Relaxed structures: Sn3ZnO4

Sheets with different numbers of (001) layers were taken from layered Sn3ZnO4, stacked as in the bulk. Indices refer to the conventional cell of the ordered crystal (Amm2). Each sheet stands free in vacuum, and its atoms and in-plane lattice relaxed.

Sn3ZnO4 (Amm2), relaxed in PBE+D3 (CP2K):
{"group": "Amm2", "cell": {"a": 4.018, "b": 7.557, "c": 9.544}, "sites": [["O", "2a", 0, 0, 0.004], ["O", "2a", 0, 0, 0.5247], ["O", "4e", 0.5, 0.2438, 0.5018], ["Sn", "2b", 0.5, 0, 0.6375], ["Sn", "4d", 0, 0.2412, 0.3868], ["Zn", "2b", 0.5, 0, 0.0565]]}

A sheet of Sn3ZnO4 (Amm2), 1 layer, relaxed in PBE+D3(BJ) (VASP):
8
Lattice="7.3295 0 0 0 4.0564 0 0 0 15.3731" pbc="T T F"
Sn 3.665 2.028 6.475
Zn 0 2.028 7.346
O 3.665 0 7.504
O 0 0 7.74
O 1.914 2.028 7.825
O 5.415 2.028 7.825
Sn 1.927 0 8.881
Sn 5.403 0 8.881

A sheet of Sn3ZnO4 (Amm2), 1 layer, relaxed in PBE+D3 (CP2K):
8
Lattice="7.4809 0 0 0 4.0727 0 0 0 15.3731" pbc="T T F"
Sn 3.74 2.036 6.464
Zn 0 2.036 7.323
O 3.74 0 7.531
O 0 0 7.752
O 1.927 2.036 7.806
O 5.554 2.036 7.806
Sn 1.958 0 8.897
Sn 5.523 0 8.897

A sheet of Sn3ZnO4 (Amm2), 2 layers, relaxed in PBE+D3(BJ) (VASP):
16
Lattice="7.3845 0 0 0 4.0172 0 0 0 20.0806" pbc="T T F"
Sn 3.692 2.009 6.43
Zn 0 2.009 7.405
O 3.692 0 7.458
O 0 0 7.8
O 1.94 2.009 7.786
O 5.445 2.009 7.786
Sn 1.962 0 8.86
Sn 5.423 0 8.86
Sn 0 2.009 11.239
Zn 3.692 2.009 11.974
O 0 0 12.266
O 3.692 0 12.472
O 1.779 2.009 12.531
O 5.606 2.009 12.531
Sn 1.778 0 13.606
Sn 5.607 0 13.606

A sheet of Sn3ZnO4 (Amm2), 2 layers, relaxed in PBE+D3 (CP2K):
16
Lattice="7.4991 0 0 0 4.0542 0 0 0 20.0806" pbc="T T F"
Sn 3.75 2.027 6.391
Zn 0 2.027 7.342
O 3.75 0 7.448
O 1.944 2.027 7.749
O 5.555 2.027 7.749
O 0 0 7.761
Sn 1.983 0 8.844
Sn 5.516 0 8.844
Sn 0 2.027 11.27
Zn 3.75 2.027 11.986
O 0 0 12.326
O 3.75 0 12.481
O 1.832 2.027 12.559
O 5.667 2.027 12.559
Sn 1.819 0 13.653
Sn 5.68 0 13.653
